Relaxed structures: Ti2ZnSn

Films of Ti2ZnSn with (100) faces were cut to different thicknesses. Each has the bulk's composition, and bare surfaces. Indices refer to the conventional cell of the ordered crystal (I4/mmm). On the tetragonal axes of the simpler crystal in which Zn and Sn aren't told apart, (100) is of the type {110}. The in-plane lattice was held at the bulk's, and all atoms relaxed.

Ti2ZnSn (I4/mmm), relaxed in r2SCAN+D3(BJ):
{"group": "I4/mmm", "cell": {"a": 4.026, "c": 8.229}, "sites": [["Sn", "2b", 0, 0, 0.5], ["Ti", "4d", 0, 0.5, 0.25], ["Zn", "2a", 0, 0, 0]]}

The (100) surface of Ti2ZnSn (I4/mmm), 4.0 Å film, relaxed in r2SCAN:
8
Lattice="8.2806 0 0 0 4.0547 0 0 0 15.0089" pbc="T T F"
Sn 0 2.027 6.268
Ti 2.09 0 6.56
Ti 6.191 0 6.56
Zn 4.14 2.027 6.686
Zn 0 0 8.323
Ti 2.05 2.027 8.449
Ti 6.23 2.027 8.449
Sn 4.14 0 8.741

The (100) surface of Ti2ZnSn (I4/mmm), 4.0 Å film, relaxed in PBEsol:
8
Lattice="8.2145 0 0 0 4.0201 0 0 0 15.0089" pbc="T T F"
Sn 0 2.01 6.275
Ti 2.093 0 6.567
Ti 6.121 0 6.567
Zn 4.107 2.01 6.692
Zn 0 0 8.316
Ti 2.014 2.01 8.442
Ti 6.201 2.01 8.442
Sn 4.107 0 8.734

The (100) surface of Ti2ZnSn (I4/mmm), 4.0 Å film, relaxed in r2SCAN+D3(BJ):
8
Lattice="8.2291 0 0 0 4.0259 0 0 0 15.0089" pbc="T T F"
Sn 0 2.013 6.253
Ti 2.093 0 6.552
Ti 6.136 0 6.552
Zn 4.115 2.013 6.69
Zn 0 0 8.319
Ti 2.022 2.013 8.457
Ti 6.207 2.013 8.457
Sn 4.115 0 8.755

The (100) surface of Ti2ZnSn (I4/mmm), 6.0 Å film, relaxed in r2SCAN:
12
Lattice="8.2806 0 0 0 4.0547 0 0 0 17.0179" pbc="T T F"
Sn 0 2.027 6.257
Ti 2.017 0 6.562
Ti 6.263 0 6.562
Zn 4.14 2.027 6.588
Zn 0 0 8.509
Sn 4.14 0 8.509
Ti 1.931 2.027 8.509
Ti 6.35 2.027 8.509
Zn 4.14 2.027 10.429
Ti 2.017 0 10.455
Ti 6.263 0 10.455
Sn 0 2.027 10.761

The (100) surface of Ti2ZnSn (I4/mmm), 6.0 Å film, relaxed in PBEsol:
12
Lattice="8.2145 0 0 0 4.0201 0 0 0 17.0179" pbc="T T F"
Sn 0 2.01 6.279
Ti 2.012 0 6.578
Ti 6.202 0 6.578
Zn 4.107 2.01 6.588
Zn 0 0 8.509
Sn 4.107 0 8.509
Ti 1.917 2.01 8.509
Ti 6.297 2.01 8.509
Ti 2.012 0 10.44
Ti 6.202 0 10.44
Zn 4.107 2.01 10.43
Sn 0 2.01 10.739

The (100) surface of Ti2ZnSn (I4/mmm), 6.0 Å film, relaxed in r2SCAN+D3(BJ):
12
Lattice="8.2291 0 0 0 4.0259 0 0 0 17.0179" pbc="T T F"
Sn 0 2.013 6.252
Ti 2.013 0 6.552
Ti 6.216 0 6.552
Zn 4.115 2.013 6.582
Zn 0 0 8.509
Sn 4.115 0 8.509
Ti 1.92 2.013 8.509
Ti 6.309 2.013 8.509
Zn 4.115 2.013 10.436
Ti 2.013 0 10.466
Ti 6.216 0 10.466
Sn 0 2.013 10.765

The (100) surface of Ti2ZnSn (I4/mmm), 8.0 Å film, relaxed in r2SCAN:
16
Lattice="8.2806 0 0 0 4.0547 0 0 0 19.0268" pbc="T T F"
Sn 0 2.027 6.288
Zn 4.14 2.027 6.528
Ti 2.008 0 6.555
Ti 6.273 0 6.555
Zn 0 0 8.474
Sn 4.14 0 8.47
Ti 2.024 2.027 8.508
Ti 6.257 2.027 8.508
Ti 2.117 0 10.519
Ti 6.164 0 10.519
Sn 0 2.027 10.557
Zn 4.14 2.027 10.553
Zn 0 0 12.499
Ti 2.133 2.027 12.471
Ti 6.148 2.027 12.471
Sn 4.14 0 12.739

The (100) surface of Ti2ZnSn (I4/mmm), 8.0 Å film, relaxed in PBEsol:
16
Lattice="8.2145 0 0 0 4.0201 0 0 0 19.0268" pbc="T T F"
Sn 0 2.01 6.318
Zn 4.107 2.01 6.531
Ti 2.007 0 6.578
Ti 6.207 0 6.578
Zn 0 0 8.481
Sn 4.107 0 8.481
Ti 2.006 2.01 8.519
Ti 6.209 2.01 8.519
Ti 2.102 0 10.507
Ti 6.113 0 10.507
Sn 0 2.01 10.546
Zn 4.107 2.01 10.546
Ti 2.1 2.01 12.448
Ti 6.115 2.01 12.448
Zn 0 0 12.495
Sn 4.107 0 12.709

The (100) surface of Ti2ZnSn (I4/mmm), 8.0 Å film, relaxed in r2SCAN+D3(BJ):
16
Lattice="8.2291 0 0 0 4.0259 0 0 0 19.0268" pbc="T T F"
Sn 0 2.013 6.286
Ti 2.009 0 6.546
Ti 6.22 0 6.546
Zn 4.115 2.013 6.526
Zn 0 0 8.469
Sn 4.115 0 8.477
Ti 2.013 2.013 8.507
Ti 6.216 2.013 8.507
Ti 2.102 0 10.52
Ti 6.127 0 10.52
Sn 0 2.013 10.549
Zn 4.115 2.013 10.558
Zn 0 0 12.501
Ti 2.106 2.013 12.481
Ti 6.123 2.013 12.481
Sn 4.115 0 12.741
